Relaxed structures: TiCo2Ge

The Ti and Ge atoms of TiCo2Ge were arranged in different patterns on the sites that they share. All patterns used one cell of 16 atoms with 8 of these sites, and the atoms and the lattice relaxed.

TiCo2Ge (Fm-3m), spin-polarized, relaxed in r2SCAN:
{"group": "Fm-3m", "cell": {"a": 5.803}, "sites": [["Co", "8c", 0.25, 0.25, 0.25], ["Ge", "4b", 0, 0, 0.5], ["Ti", "4a", 0, 0, 0]]}

TiCo2Ge (Pm-3m), spin-polarized, relaxed in PBEsol:
{"group": "Pm-3m", "cell": {"a": 5.796}, "sites": [["Co", "8g", 0.2511, 0.2511, 0.2511], ["Ge", "1b", 0.5, 0.5, 0.5], ["Ge", "3c", 0, 0.5, 0.5], ["Ti", "1a", 0, 0, 0], ["Ti", "3d", 0, 0, 0.5]]}

TiCo2Ge (P42/mmc), spin-polarized, relaxed in PBEsol:
{"group": "P4_2/mmc", "cell": {"a": 5.82, "c": 5.739}, "sites": [["Co", "8n", 0.2533, 0.2533, 0.25], ["Ge", "2b", 0.5, 0.5, 0], ["Ge", "2d", 0, 0.5, 0.5], ["Ti", "2a", 0, 0, 0], ["Ti", "2c", 0, 0.5, 0]]}

TiCo2Ge (P4/mmm), relaxed in r2SCAN:
{"group": "P4/mmm", "cell": {"a": 3.03, "c": 5.361}, "sites": [["Co", "2h", 0.5, 0.5, 0.2576], ["Ge", "1b", 0, 0, 0.5], ["Ti", "1a", 0, 0, 0]]}

TiCo2Ge (P4/mmm), relaxed in PBEsol:
{"group": "P4/mmm", "cell": {"a": 3.015, "c": 5.347}, "sites": [["Co", "2h", 0.5, 0.5, 0.2565], ["Ge", "1b", 0, 0, 0.5], ["Ti", "1a", 0, 0, 0]]}
